Relaxed structures: Sn3GeSi2N8

In Sn3GeSi2N8, a fraction x of the Sn atoms was replaced by Zr. Every composition used one cell of 14 atoms with 3 of these sites, and the atoms and the lattice relaxed.

ZrSn2GeSi2N8 (Pm), unstable to distortion according to a learned potential, relaxed in PBEsol (VASP):
{"group": "Pm", "cell": {"a": 8.14, "b": 3.175, "c": 8.344, "beta": 118.46}, "sites": [["Ge", "1a", 0.8326, 0, 0.5623], ["N", "1a", 0.2859, 0, 0.0103], ["N", "1a", 0.6515, 0, 0.3207], ["N", "1a", 0.7355, 0, 0.7205], ["N", "1a", 0.9802, 0, 0.2974], ["N", "1b", 0.3446, 0.5, 0.6731], ["N", "1b", 0.3523, 0.5, 0.3109], ["N", "1b", 0.6771, 0.5, 0.0474], ["N", "1b", 0.9758, 0.5, 0.6121], ["Si", "1a", 0.4107, 0, 0.2473], ["Si", "1a", 0.7399, 0, 0.168], ["Sn", "1b", 0.2418, 0.5, 0.8499], ["Sn", "1b", 0.6234, 0.5, 0.7777], ["Zr", "1b", 0.1489, 0.5, 0.4025]]}

Zr2SnGeSi2N8 (Pm), unstable to distortion according to a learned potential, relaxed in PBEsol (VASP):
{"group": "Pm", "cell": {"a": 8.272, "b": 3.178, "c": 8.337, "beta": 118.7}, "sites": [["Ge", "1a", 0.8302, 0, 0.5613], ["N", "1a", 0.2893, 0, 0.0126], ["N", "1a", 0.6537, 0, 0.3188], ["N", "1a", 0.7115, 0, 0.6984], ["N", "1a", 0.9854, 0, 0.3032], ["N", "1b", 0.3399, 0.5, 0.676], ["N", "1b", 0.3597, 0.5, 0.3172], ["N", "1b", 0.6915, 0.5, 0.0506], ["N", "1b", 0.9718, 0.5, 0.6149], ["Si", "1a", 0.4175, 0, 0.2511], ["Si", "1a", 0.7471, 0, 0.1706], ["Sn", "1b", 0.2343, 0.5, 0.8487], ["Zr", "1b", 0.153, 0.5, 0.4041], ["Zr", "1b", 0.6152, 0.5, 0.7725]]}

Zr3GeSi2N8 (Pm), unstable to distortion according to a learned potential, relaxed in PBEsol (VASP):
{"group": "Pm", "cell": {"a": 8.105, "b": 3.181, "c": 8.269, "beta": 116.81}, "sites": [["Ge", "1a", 0.2763, 0, 0.434], ["N", "1a", 0.0236, 0, 0.2862], ["N", "1a", 0.2951, 0, 0.9893], ["N", "1a", 0.317, 0, 0.6723], ["N", "1a", 0.6739, 0, 0.7071], ["N", "1b", 0.0317, 0.5, 0.702], ["N", "1b", 0.3728, 0.5, 0.3842], ["N", "1b", 0.6044, 0.5, 0.9561], ["N", "1b", 0.6924, 0.5, 0.3326], ["Si", "1a", 0.153, 0, 0.7552], ["Si", "1a", 0.5481, 0, 0.8294], ["Zr", "1b", 0.4203, 0.5, 0.1445], ["Zr", "1b", 0.7377, 0.5, 0.5961], ["Zr", "1b", 0.8539, 0.5, 0.211]]}
